Relaxed structures: NbSiC2

In NbSiC2, one Nb atom in 8 was replaced by Sc or Ta. All runs used one cell of 32 atoms, in which the atoms and the lattice relaxed.

Sc substituting for Nb in NbSiC2 (P63mc), 1 in 8, relaxed in PBE (GPAW):
{"group": "P3m1", "cell": {"a": 6.489, "c": 10.979}, "sites": [["C", "1a", 0, 0, 0.4794], ["C", "1a", 0, 0, 0.9853], ["C", "1b", "1/3", "2/3", 0.7625], ["C", "1c", "2/3", "1/3", 0.2631], ["C", "3d", 0, 0.5, 0.988], ["C", "3d", 0.0001, 0.5, 0.4872], ["C", "3d", 0.1673, 0.3347, 0.2617], ["C", "3d", 0.3466, 0.1733, 0.7639], ["Nb", "1a", 0, 0, 0.187], ["Nb", "3d", 0.5005, 0.001, 0.1866], ["Nb", "3d", 0.5022, 0.0044, 0.688], ["Sc", "1a", 0, 0, 0.6873], ["Si", "1b", "1/3", "2/3", 0.9401], ["Si", "1c", "2/3", "1/3", 0.4432], ["Si", "3d", 0.1663, 0.3326, 0.4382], ["Si", "3d", 0.3341, 0.1671, 0.9397]]}

Ta substituting for Nb in NbSiC2 (P63mc), 1 in 8, relaxed in PBE (GPAW):
{"group": "P3m1", "cell": {"a": 6.449, "c": 11.042}, "sites": [["C", "1a", 0, 0, 0.4875], ["C", "1a", 0, 0, 0.9865], ["C", "1b", "1/3", "2/3", 0.7634], ["C", "1c", "2/3", "1/3", 0.2627], ["C", "3d", 0.1665, 0.333, 0.2632], ["C", "3d", 0.3338, 0.1669, 0.7629], ["C", "3d", 0.5001, 0.0002, 0.9867], ["C", "3d", 0.5001, 0.0002, 0.4865], ["Nb", "1a", 0, 0, 0.1856], ["Nb", "3d", 0.0004, 0.5002, 0.1856], ["Nb", "3d", 0.001, 0.5005, 0.6855], ["Si", "1b", "1/3", "2/3", 0.9413], ["Si", "1c", "2/3", "1/3", 0.4404], ["Si", "3d", 0.1668, 0.3336, 0.4407], ["Si", "3d", 0.3334, 0.1667, 0.9407], ["Ta", "1a", 0, 0, 0.6852]]}
